Computed properties of CsTlMnCl4Br2 (I-4m2)

This crystal was derived from K2MnCl4Br2 (I4/mmm) by replacing 50% of the K by Cs in an ordered pattern, then replacing K by Tl.

Structure relaxed by HSE06 in the program VASP. Also run on that structure: PBEsol+SOC (VASP). Relaxed separately: r2SCAN (VASP).

Computing times, on virtual CPUs of a shared AMD EPYC server
Method | k-points | One run
HSE06 (VASP) | 2×2×2 | not given
r2SCAN (VASP) | 5×5×5 | not given
PBEsol+SOC (VASP) | 5×5×5 | not given
TASK (GPAW) | 5×5×5 | 22 min on 8 CPUs
DD-r2SCANH (VASP) | 3×3×3 | not given
PBEsol+DMFT (w2dynamics) | 6×6×6 | not given
One run is the wall time to compute the 9-atom cell from scratch, at fixed geometry with those k-points, plus any analysis of its bands, orbitals and charges, which differs between methods. One run of DD-r2SCANH (VASP) leaves out the run for its permittivity. Semilocal runs correct the energies, forces and stresses of HSE06 (VASP) for a coarse k-mesh, and a single run's time leaves them out. DMFT's k-points and times are for primitive cells, which can have fewer atoms, and one run covers its bands and all the iterations of its loop.

The formation energy's elemental references include the Br2 molecule and antiferromagnetic fcc Mn. The HSE06 k-mesh is coarse, which can put its gap about 0.05 eV off. Bulk CsTlMnCl4Br2 was computed with parallel spins. At its relaxed geometry under PBEsol, one antiparallel start ends within 15 meV per magnetic atom, so the true order is left open. That test may not hold for HSE06, which finds much larger moments.

data_CsTlMnCl4Br2
_symmetry_space_group_name_H-M 'I-4m2'
_symmetry_Int_Tables_number 119
_cell_length_a 7.366
_cell_length_b 7.366
_cell_length_c 10.253
_cell_angle_alpha 90
_cell_angle_beta 90
_cell_angle_gamma 90
loop_
_atom_site_label
_atom_site_fract_x
_atom_site_fract_y
_atom_site_fract_z
Cl1 0.2185 0.2185 0
Cs1 0 0.5 0.25
Tl1 0.5 0 0.25
Mn1 0 0 0
Br1 0 0 0.241

Property | Method and value
Band gap (eV) | HSE06 gives 1.42, r2SCAN gives 0.78, PBEsol+SOC gives 0.79
Formation energy (eV/atom) | HSE06 gives −1.212, r2SCAN gives −1.419
Spin moment per atom (μB) | HSE06 gives 0.33, r2SCAN gives 0.33, PBEsol+SOC gives 0.33
Volume per atom (Å³) | HSE06 gives 30.91, r2SCAN gives 29.25

In HSE06 the valence edge is mainly Br p and Cl p; the conduction edge is mainly Mn d and Br p. The hybrid DD-r2SCANH in the program VASP disagrees on the band gap, giving 2.08 eV. PBEsol+U in the program VASP disagrees on the band gap, giving 0.26 eV. Dynamical mean-field theory (PBEsol+DMFT in w2dynamics; U = 6.8 eV and J = 0.76 eV on Mn d; a static U of 3 eV on Br p and 4 eV on Cl p) describes the paramagnet at 600 K. Such results depend on U and J, and a gap is typically 0.6 eV off. The paramagnet is an insulator, whose states are 4% Mn d just below the gap and 42% just above. It has a gap of about 1.4 eV and unscreened d moments of up to 3.3 μB.

At 0 K, the machine-learned potential PET-OMat-S finds a vibration that is very soft or unstable.